Relaxed structures from a DFT study of interstitial Pt in ZnO (P63mc)

They can include metastable forms and reference structures, such as a clean host or a free molecule. Learned potentials proposed many of the starting structures, and made any amorphous part.

A periodic cell (O36PtZn36, charge +4), relaxed in HSE06:
73
Lattice="9.7064 0 0 4.8532 8.406 0 0 0 10.4233" pbc="T T T"
Zn 8.086 4.668 0.003
Zn 11.338 4.668 0.001
Zn 3.221 1.853 0.104
Zn 6.499 1.852 0.104
Zn 4.859 4.69 0.113
Pt 4.858 8.404 1.008
O 8.095 4.674 1.96
O 11.325 4.672 1.958
O 9.709 7.471 1.957
O 3.231 1.863 2.057
O 6.487 1.863 2.059
O 4.858 4.683 2.07
O 9.713 1.63 2.215
O 6.264 7.597 2.231
O 13.153 7.593 2.227
Zn 9.71 3.707 2.502
Zn 8.063 6.556 2.499
Zn 11.351 6.553 2.498
Zn 4.858 0.927 2.599
Zn 3.23 3.74 2.598
Zn 6.484 3.739 2.599
Zn 1.768 1.028 2.949
Zn 7.949 1.025 2.949
Zn 4.856 6.369 2.958
O 9.713 3.726 4.495
O 8.084 6.545 4.493
O 11.339 6.545 4.491
O 4.86 0.946 4.567
O 3.245 3.732 4.565
O 6.475 3.731 4.567
O 1.649 0.955 4.929
O 8.07 0.954 4.931
O 4.859 6.509 4.95
Zn 8.091 4.67 5.092
Zn 11.336 4.669 5.092
Zn 9.712 7.482 5.088
Zn 9.713 1.965 5.223
Zn 6.562 7.436 5.207
Zn 12.861 7.435 5.207
Zn 3.362 1.939 5.278
Zn 6.358 1.939 5.278
Zn 4.861 4.518 5.267
O 8.04 4.638 7.073
O 11.378 4.637 7.072
O 9.708 7.53 7.069
O 3.295 1.899 7.26
O 6.418 1.9 7.262
O 4.857 4.595 7.252
Zn 4.856 6.464 7.294
Zn 1.681 0.967 7.361
Zn 8.033 0.966 7.36
O 9.71 1.903 7.394
O 6.505 7.452 7.393
O 12.913 7.451 7.392
Zn 9.708 3.912 7.683
Zn 8.247 6.446 7.678
Zn 11.169 6.446 7.678
Zn 4.856 0.913 7.909
Zn 3.223 3.745 7.912
Zn 6.488 3.744 7.914
Zn 9.712 2.013 9.58
Zn 6.588 7.388 9.555
Zn 12.832 7.388 9.553
O 9.71 3.864 9.675
O 8.2 6.474 9.671
O 11.22 6.475 9.669
O 4.859 0.952 9.869
O 3.257 3.726 9.873
O 6.46 3.725 9.876
O 1.436 0.819 10.162
O 8.283 0.816 10.161
O 4.855 6.753 10.182
Zn 9.711 7.48 10.422

A periodic cell (O36PtZn36, charge +3, net moment 1 μB), relaxed in HSE06:
73
Lattice="9.7064 0 0 4.8532 8.406 0 0 0 10.4233" pbc="T T T"
Zn 3.227 1.805 0.046
Zn 6.486 1.803 0.044
Zn 4.857 4.546 0.036
Zn 8.053 4.699 0.001
Zn 11.366 4.7 -0.001
Zn 9.709 7.488 0.019
Pt 4.857 8.296 0.818
O 3.222 1.861 1.993
O 6.488 1.859 1.993
O 9.707 1.926 2.003
O 4.856 4.662 1.999
O 8.066 4.731 1.959
O 11.347 4.729 1.958
O 9.706 7.497 1.978
O 6.259 7.575 2.086
O 13.156 7.57 2.079
Zn 8.04 6.604 2.534
Zn 11.369 6.602 2.534
Zn 4.853 0.967 2.625
Zn 3.226 3.731 2.595
Zn 6.482 3.729 2.596
Zn 9.706 3.885 2.619
Zn 1.673 1.047 2.794
Zn 8.034 1.042 2.793
Zn 4.854 6.37 2.894
O 8.05 6.578 4.516
O 11.37 6.578 4.514
O 4.857 0.979 4.585
O 3.232 3.713 4.557
O 6.483 3.711 4.558
O 9.71 3.774 4.559
O 1.612 0.959 4.722
O 8.102 0.957 4.721
O 4.856 6.506 4.838
Zn 8.066 4.696 5.131
Zn 11.355 4.695 5.131
Zn 9.71 7.496 5.073
Zn 4.858 4.545 5.222
Zn 3.266 1.889 5.276
Zn 6.449 1.887 5.276
Zn 9.71 1.949 5.253
Zn 6.505 7.497 5.272
Zn 12.915 7.495 5.273
O 8.058 4.636 7.107
O 11.355 4.635 7.106
O 9.706 7.513 7.051
O 9.706 1.902 7.247
O 4.854 4.532 7.189
O 3.223 1.835 7.258
O 6.483 1.834 7.259
O 6.492 7.461 7.347
O 12.921 7.46 7.348
Zn 4.854 6.396 7.527
Zn 9.705 3.802 7.726
Zn 8.22 6.466 7.654
Zn 11.191 6.466 7.654
Zn 4.852 0.911 7.831
Zn 1.592 0.982 7.766
Zn 8.114 0.981 7.769
Zn 3.21 3.704 7.852
Zn 6.495 3.702 7.853
Zn 6.566 7.281 9.614
Zn 12.853 7.279 9.613
O 9.708 3.917 9.699
O 4.856 6.372 9.653
O 8.22 6.485 9.669
O 11.197 6.486 9.668
O 4.855 0.927 9.809
O 3.206 3.664 9.827
O 6.506 3.663 9.828
O 1.446 0.823 9.96
O 8.264 0.822 9.956
Zn 9.708 2.235 10.408

A periodic cell (O36PtZn36, charge +2), relaxed in HSE06:
73
Lattice="9.7064 0 0 4.8532 8.406 0 0 0 10.4233" pbc="T T T"
Zn 3.19 1.729 0.039
Zn 6.521 1.725 0.039
Zn 4.858 4.423 0.014
Zn 9.711 7.47 0.011
Zn 9.711 2.252 0.164
Pt 4.853 8.282 0.796
O 3.206 1.866 1.99
O 6.502 1.864 1.99
O 4.856 4.65 1.978
O 8.046 4.814 1.955
O 11.366 4.813 1.953
O 9.707 7.536 1.974
O 9.705 2.191 2.139
O 6.256 7.611 2.096
O 13.159 7.609 2.093
Zn 8.016 6.682 2.532
Zn 11.396 6.681 2.531
Zn 4.853 1.002 2.635
Zn 3.196 3.744 2.568
Zn 6.511 3.741 2.569
Zn 9.705 4.053 2.701
Zn 1.586 1.125 2.762
Zn 8.12 1.122 2.763
Zn 4.854 6.379 2.846
O 3.201 3.713 4.532
O 6.514 3.71 4.533
O 8.047 6.614 4.52
O 11.373 6.614 4.518
O 4.856 1.003 4.6
O 9.709 3.862 4.646
O 1.591 0.991 4.696
O 8.122 0.987 4.697
O 4.859 6.492 4.801
Zn 4.859 4.515 5.138
Zn 9.711 7.513 5.09
Zn 8.043 4.745 5.174
Zn 11.377 4.745 5.172
Zn 6.487 7.535 5.248
Zn 12.936 7.531 5.249
Zn 3.241 1.891 5.281
Zn 6.473 1.889 5.281
Zn 9.709 2.003 5.26
O 4.854 4.419 7.085
O 8.049 4.648 7.149
O 11.36 4.646 7.147
O 9.705 7.495 7.071
O 9.705 1.9 7.246
O 3.197 1.798 7.261
O 6.509 1.797 7.262
O 6.472 7.446 7.288
O 12.942 7.441 7.289
Zn 4.857 6.311 7.41
Zn 9.704 3.79 7.749
Zn 8.181 6.498 7.681
Zn 11.227 6.497 7.679
Zn 1.561 0.939 7.828
Zn 4.852 0.912 7.824
Zn 8.143 0.936 7.828
Zn 3.215 3.676 7.853
Zn 6.489 3.674 7.855
O 4.863 6.08 9.402
O 9.709 3.877 9.724
O 8.175 6.5 9.692
O 11.245 6.503 9.689
Zn 6.432 7.135 9.693
Zn 12.993 7.13 9.679
O 4.853 0.911 9.804
O 3.169 3.596 9.83
O 6.545 3.592 9.83
O 1.438 0.777 9.942
O 8.267 0.777 9.938
Zn 8.058 4.689 10.42
Zn 11.36 4.691 10.419

A periodic cell (O36PtZn36, charge +4), relaxed in DD-RSH-CAM:
73
Lattice="9.7064 0 0 4.8532 8.406 0 0 0 10.4233" pbc="T T T"
Zn 3.223 1.854 0.109
Zn 6.496 1.853 0.109
Zn 4.859 4.689 0.117
Pt 4.857 8.402 1.01
O 8.098 4.675 1.96
O 11.323 4.673 1.958
O 9.709 7.468 1.957
O 3.233 1.864 2.063
O 6.484 1.864 2.064
O 4.858 4.68 2.075
O 9.712 1.618 2.211
O 6.253 7.603 2.228
O 13.164 7.599 2.227
Zn 9.71 3.713 2.512
Zn 11.345 6.55 2.509
Zn 8.07 6.553 2.509
Zn 4.858 0.925 2.6
Zn 3.228 3.74 2.599
Zn 6.486 3.74 2.599
Zn 1.762 1.024 2.939
Zn 7.954 1.022 2.939
Zn 4.856 6.375 2.947
O 9.712 3.728 4.503
O 8.086 6.544 4.5
O 11.338 6.544 4.499
O 4.859 0.943 4.567
O 3.243 3.732 4.565
O 6.475 3.732 4.566
O 1.648 0.954 4.93
O 8.069 0.953 4.932
O 4.859 6.509 4.952
Zn 8.088 4.668 5.103
Zn 11.338 4.667 5.103
Zn 9.712 7.484 5.1
Zn 9.712 1.965 5.219
Zn 6.562 7.436 5.204
Zn 12.861 7.435 5.205
Zn 3.359 1.937 5.268
Zn 6.359 1.937 5.269
Zn 4.86 4.519 5.258
O 8.046 4.641 7.081
O 11.373 4.641 7.081
O 9.709 7.524 7.078
O 3.295 1.9 7.25
O 4.857 4.595 7.242
Zn 1.681 0.968 7.333
Zn 8.033 0.967 7.333
O 6.418 1.9 7.251
Zn 4.857 6.465 7.266
O 9.71 1.902 7.396
O 6.503 7.454 7.395
O 12.916 7.453 7.395
Zn 9.709 3.905 7.69
Zn 8.24 6.45 7.686
Zn 11.178 6.451 7.686
Zn 4.856 0.918 7.903
Zn 3.228 3.743 7.905
Zn 6.484 3.742 7.908
Zn 9.711 2.003 9.575
Zn 6.579 7.394 9.552
Zn 12.841 7.394 9.551
O 9.71 3.855 9.676
O 8.193 6.479 9.672
O 11.228 6.48 9.672
O 4.859 0.95 9.869
O 3.255 3.727 9.872
O 6.462 3.726 9.875
O 1.425 0.813 10.177
O 8.294 0.81 10.177
O 4.856 6.764 10.198
Zn 8.089 4.67 10.422
Zn 11.334 4.67 10.42
Zn 9.711 7.476 10.418

A periodic cell (O36PtZn36, charge +3, net moment 1 μB), relaxed in DD-RSH-CAM:
73
Lattice="9.7064 0 0 4.8532 8.406 0 0 0 10.4233" pbc="T T T"
Zn 3.232 1.812 0.048
Zn 6.48 1.81 0.047
Zn 4.856 4.564 0.035
Zn 8.057 4.701 -0.001
Zn 9.709 7.479 0.013
Pt 4.857 8.294 0.824
O 3.224 1.863 1.996
O 6.486 1.861 1.996
O 9.707 1.911 1.994
O 4.855 4.666 2.003
O 8.069 4.728 1.961
O 11.345 4.727 1.96
O 9.707 7.49 1.978
O 6.251 7.579 2.08
O 13.165 7.575 2.075
Zn 8.045 6.598 2.544
Zn 11.366 6.596 2.544
Zn 4.854 0.961 2.622
Zn 3.229 3.733 2.595
Zn 6.48 3.732 2.595
Zn 9.707 3.873 2.614
Zn 1.673 1.044 2.788
Zn 8.035 1.04 2.787
Zn 4.855 6.38 2.89
O 8.051 6.574 4.525
O 11.368 6.574 4.524
O 4.856 0.973 4.583
O 3.234 3.715 4.559
O 6.48 3.714 4.559
O 9.709 3.768 4.556
O 1.613 0.957 4.72
O 8.099 0.955 4.719
O 4.856 6.51 4.839
Zn 8.067 4.687 5.135
Zn 11.353 4.687 5.135
Zn 9.71 7.496 5.082
Zn 9.709 1.943 5.249
Zn 4.857 4.553 5.225
Zn 3.266 1.889 5.267
Zn 6.447 1.888 5.268
Zn 6.504 7.495 5.272
Zn 12.915 7.494 5.274
O 8.062 4.635 7.111
O 11.351 4.634 7.11
O 9.707 7.509 7.058
O 9.706 1.902 7.244
O 4.854 4.54 7.191
O 3.226 1.838 7.253
O 6.481 1.838 7.254
O 6.495 7.463 7.359
O 12.92 7.462 7.36
Zn 4.855 6.4 7.537
Zn 9.706 3.799 7.733
Zn 8.221 6.464 7.656
Zn 11.192 6.464 7.657
Zn 4.853 0.912 7.83
Zn 1.595 0.988 7.756
Zn 8.111 0.987 7.759
Zn 3.214 3.704 7.85
Zn 6.492 3.703 7.85
Zn 6.569 7.294 9.592
Zn 12.849 7.293 9.592
O 9.707 3.908 9.707
O 4.856 6.395 9.66
O 8.216 6.483 9.666
O 11.202 6.484 9.665
O 4.854 0.923 9.812
O 3.208 3.67 9.829
O 6.503 3.669 9.829
O 1.438 0.816 9.965
O 8.271 0.815 9.962
Zn 9.708 2.216 10.395
Zn 11.361 4.701 10.421

A periodic cell (O36PtZn36, charge +2), relaxed in DD-RSH-CAM:
73
Lattice="9.7064 0 0 4.8532 8.406 0 0 0 10.4233" pbc="T T T"
Zn 3.2 1.743 0.042
Zn 6.513 1.74 0.041
Zn 4.857 4.458 0.006
Zn 9.71 7.462 0.006
Zn 9.709 2.228 0.146
Pt 4.853 8.279 0.812
O 3.209 1.866 1.992
O 6.498 1.865 1.992
O 4.855 4.654 1.981
O 8.048 4.807 1.959
O 11.365 4.806 1.957
O 9.707 7.524 1.974
O 9.705 2.174 2.13
O 6.252 7.608 2.1
O 13.162 7.606 2.101
Zn 8.02 6.671 2.542
Zn 11.394 6.669 2.542
Zn 4.853 0.991 2.627
Zn 3.204 3.745 2.568
Zn 6.504 3.743 2.569
Zn 9.706 4.027 2.689
Zn 1.59 1.117 2.758
Zn 8.116 1.115 2.759
Zn 4.855 6.388 2.848
O 3.207 3.713 4.534
O 6.507 3.712 4.535
O 8.049 6.605 4.531
O 11.37 6.604 4.53
O 4.856 0.993 4.595
O 9.709 3.85 4.638
O 1.595 0.986 4.697
O 8.117 0.984 4.699
O 4.857 6.496 4.809
Zn 4.857 4.524 5.149
Zn 9.71 7.51 5.098
Zn 8.048 4.729 5.173
Zn 11.372 4.729 5.173
Zn 3.244 1.89 5.27
Zn 6.468 1.888 5.271
Zn 9.709 1.991 5.255
Zn 6.489 7.529 5.252
Zn 12.931 7.527 5.253
O 4.854 4.435 7.091
O 8.055 4.645 7.149
O 11.357 4.644 7.148
O 9.706 7.495 7.076
O 9.706 1.899 7.243
O 3.203 1.806 7.255
O 6.503 1.805 7.256
O 12.937 7.449 7.305
O 6.478 7.452 7.302
Zn 4.857 6.323 7.423
Zn 8.186 6.492 7.681
Zn 11.225 6.49 7.68
Zn 4.853 0.911 7.823
Zn 1.57 0.951 7.815
Zn 8.136 0.95 7.816
Zn 3.218 3.679 7.849
Zn 9.706 3.786 7.757
Zn 6.488 3.678 7.85
O 4.86 6.115 9.405
Zn 12.981 7.168 9.648
O 9.708 3.872 9.733
O 8.174 6.496 9.686
O 11.246 6.498 9.685
Zn 6.442 7.17 9.658
O 4.854 0.906 9.806
O 3.175 3.605 9.829
O 6.538 3.603 9.83
O 8.275 0.774 9.948
O 1.433 0.775 9.951
Zn 8.06 4.692 10.421
Zn 11.358 4.693 10.42

A periodic cell (O36PtZn36, charge +4), relaxed in r2SCAN:
73
Lattice="9.7064 0 0 4.8532 8.406 0 0 0 10.4233" pbc="T T T"
Zn 8.084 4.666 0.001
Zn 6.506 1.847 0.1
Zn 3.217 1.852 0.1
Zn 4.861 4.693 0.108
Pt 4.857 8.401 1.025
O 8.094 4.674 1.955
O 11.323 4.673 1.952
O 9.707 7.47 1.952
O 3.228 1.862 2.054
O 6.489 1.86 2.055
O 4.858 4.681 2.064
O 9.712 1.65 2.25
O 6.284 7.585 2.263
O 13.133 7.582 2.254
Zn 9.708 3.704 2.495
Zn 8.062 6.556 2.494
Zn 11.351 6.554 2.492
Zn 4.857 0.924 2.591
Zn 3.226 3.74 2.588
Zn 6.486 3.737 2.593
Zn 1.775 1.029 2.966
Zn 7.939 1.026 2.968
Zn 4.855 6.359 2.968
O 9.714 3.736 4.489
O 8.094 6.544 4.487
O 11.339 6.547 4.484
O 4.859 0.945 4.555
O 3.243 3.735 4.553
O 6.476 3.734 4.558
O 1.651 0.955 4.948
O 8.068 0.958 4.951
O 4.863 6.508 4.959
Zn 8.092 4.672 5.091
Zn 11.338 4.675 5.092
Zn 9.717 7.484 5.088
Zn 9.714 1.975 5.221
Zn 6.57 7.431 5.212
Zn 12.866 7.433 5.21
Zn 3.368 1.945 5.271
Zn 6.348 1.945 5.276
Zn 4.859 4.515 5.265
O 8.03 4.635 7.069
O 11.385 4.634 7.068
O 9.707 7.54 7.064
O 4.855 4.586 7.249
O 3.3 1.903 7.253
O 6.411 1.901 7.258
Zn 4.855 6.46 7.303
Zn 1.679 0.967 7.354
Zn 8.031 0.966 7.358
O 9.708 1.912 7.393
O 6.508 7.448 7.395
O 12.908 7.447 7.393
Zn 9.706 3.92 7.679
Zn 8.251 6.444 7.677
Zn 11.163 6.445 7.679
Zn 4.853 0.915 7.914
Zn 3.222 3.742 7.917
Zn 6.484 3.74 7.919
Zn 9.714 2.014 9.572
Zn 6.593 7.388 9.56
Zn 12.832 7.385 9.553
O 9.709 3.871 9.672
O 8.208 6.47 9.671
O 11.214 6.473 9.671
O 4.859 0.957 9.871
O 3.259 3.724 9.875
O 6.458 3.721 9.877
O 8.268 0.824 10.146
O 1.453 0.829 10.152
O 4.857 6.73 10.164
Zn 11.338 4.667 10.421
Zn 9.711 7.483 10.421
